Crystal record: Sn2Cd3Se3Te2 (R3m)

This crystal was modelled from Mg2Cd3Se3Te2 (R3m; itself made from CdSe by substitution) by replacing Mg by Sn.

The geometry is from r2SCAN (VASP, 450 eV cutoff) under symmetry constraints. Single-point runs followed with the hybrid HSE06 (VASP). Values from PBEsol (VASP) and the machine-learned potential PET-OMat-S follow a separate relaxation.

Computing times, on virtual CPUs of a shared Intel Xeon server
Method | k-points | One run
r2SCAN (VASP) | 7×7×7 | 2.9 min on 8 CPUs
PBEsol (VASP) | 7×7×7 | 4.5 min on 2 CPUs
HSE06 (VASP) | 4×4×4 | 20 min on 16 CPUs
PET-OMat-S | n/a | under 1 s on 1 CPU
One run is the wall time to compute the 10-atom cell from scratch, at fixed geometry with those k-points, plus any analysis of its bands, orbitals and charges, which differs between methods.

A machine-learned potential finds that this structure, once disturbed, distorts and gains at least 65 meV per atom. Spin-orbit coupling is left out of the properties listed below, though the crystal holds Te.

Property | r2SCAN | HSE06 | PBEsol | PET-OMat-S
Band gap (eV) | 0.85 | 1.19 | 0.57 | n/a
Formation energy (eV/atom) | −0.402 | n/a | −0.280 | −0.373
Volume per atom (Å³) | 34.73 | n/a | 33.72 | 35.76
Harmonic-mean electron mass (m_e) | 0.647 | n/a | 0.569 | n/a
Harmonic-mean hole mass (m_e) | 0.50 | n/a | 0.46 | n/a

In r2SCAN the gap is indirect; the valence edge is mainly Se p and Te p.

At 0 K, PET-OMat-S finds a vibration that is very soft or unstable.

Trigonal, R3m (No. 160, hexagonal axes), with a = 4.417 Å, c = 61.677 Å
Sn 3a (0, 0, 0.0011), 3a (0, 0, 0.2037)
Se 3a (0, 0, 0.6467), 3a (0, 0, 0.2561), 3a (0, 0, 0.0532)
Cd 3a (0, 0, 0.6021), 3a (0, 0, 0.7970), 3a (0, 0, 0.3994)
Te 3a (0, 0, 0.8441), 3a (0, 0, 0.4466)